Relaxed structures: Ta

In pure Ta, one Ta atom in 32 was replaced by Ti or Nb. All runs used one cell of 32 atoms, in which the atoms and the lattice relaxed.

Ti substituting for Ta in Ta (Im-3m), 1 in 32, relaxed in PBE (GPAW):
{"group": "Fm-3m", "cell": {"a": 13.273}, "sites": [["Ta", "4b", 0, 0, 0.5], ["Ta", "8c", 0.25, 0.25, 0.25], ["Ta", "24d", 0, 0.25, 0.25], ["Ta", "24e", 0, 0, 0.2492], ["Ta", "32f", 0.1251, 0.1251, 0.1251], ["Ta", "32f", 0.1251, 0.1251, 0.3749], ["Ti", "4a", 0, 0, 0]]}

Nb substituting for Ta in Ta (Im-3m), 1 in 32, relaxed in PBE (GPAW):
{"group": "Fm-3m", "cell": {"a": 13.281}, "sites": [["Nb", "4a", 0, 0, 0], ["Ta", "4b", 0, 0, 0.5], ["Ta", "8c", 0.25, 0.25, 0.25], ["Ta", "24d", 0, 0.25, 0.25], ["Ta", "24e", 0, 0, 0.2513], ["Ta", "32f", 0.1245, 0.1245, 0.1245], ["Ta", "32f", 0.1252, 0.1252, 0.3748]]}
